Relaxed structures: RuCo2NiSi8

In RuCo2NiSi8, every Ni atom was replaced by Pd or Pt. Each began in the structure of RuCo2NiSi8, and the atoms and the lattice relaxed within its symmetry.

RuCo2NiSi8 (P4/mmm), unstable to distortion according to a learned potential, relaxed in PBE (Quantum ESPRESSO):
{"group": "P4/mmm", "cell": {"a": 3.797, "c": 11.208}, "sites": [["Co", "2g", 0, 0, 0.2386], ["Ni", "1c", 0.5, 0.5, 0], ["Ru", "1d", 0.5, 0.5, 0.5], ["Si", "4i", 0, 0.5, 0.1231], ["Si", "4i", 0, 0.5, 0.3594]]}

RuCo2NiSi8 (P4/mmm), unstable to distortion according to a learned potential, relaxed in RPBE (SIESTA):
{"group": "P4/mmm", "cell": {"a": 3.829, "c": 11.301}, "sites": [["Co", "2g", 0, 0, 0.2383], ["Ni", "1c", 0.5, 0.5, 0], ["Ru", "1d", 0.5, 0.5, 0.5], ["Si", "4i", 0, 0.5, 0.1228], ["Si", "4i", 0, 0.5, 0.3592]]}

RuCo2PdSi8 (P4/mmm), unstable to distortion according to a learned potential, relaxed in PBE (Quantum ESPRESSO):
{"group": "P4/mmm", "cell": {"a": 3.801, "c": 11.779}, "sites": [["Co", "2g", 0, 0, 0.2508], ["Pd", "1c", 0.5, 0.5, 0], ["Ru", "1d", 0.5, 0.5, 0.5], ["Si", "4i", 0, 0.5, 0.1416], ["Si", "4i", 0, 0.5, 0.3671]]}

RuCo2PdSi8 (P4/mmm), unstable to distortion according to a learned potential, relaxed in RPBE (SIESTA):
{"group": "P4/mmm", "cell": {"a": 3.836, "c": 11.896}, "sites": [["Co", "2g", 0, 0, 0.2509], ["Pd", "1c", 0.5, 0.5, 0], ["Ru", "1d", 0.5, 0.5, 0.5], ["Si", "4i", 0, 0.5, 0.142], ["Si", "4i", 0, 0.5, 0.3671]]}

RuCo2PtSi8 (P4/mmm), unstable to distortion according to a learned potential, relaxed in PBE (Quantum ESPRESSO):
{"group": "P4/mmm", "cell": {"a": 3.817, "c": 11.702}, "sites": [["Co", "2g", 0, 0, 0.2503], ["Pt", "1c", 0.5, 0.5, 0], ["Ru", "1d", 0.5, 0.5, 0.5], ["Si", "4i", 0, 0.5, 0.1407], ["Si", "4i", 0, 0.5, 0.3667]]}

RuCo2PtSi8 (P4/mmm), unstable to distortion according to a learned potential, relaxed in RPBE (SIESTA):
{"group": "P4/mmm", "cell": {"a": 3.856, "c": 11.769}, "sites": [["Co", "2g", 0, 0, 0.2498], ["Pt", "1c", 0.5, 0.5, 0], ["Ru", "1d", 0.5, 0.5, 0.5], ["Si", "4i", 0, 0.5, 0.1402], ["Si", "4i", 0, 0.5, 0.3665]]}
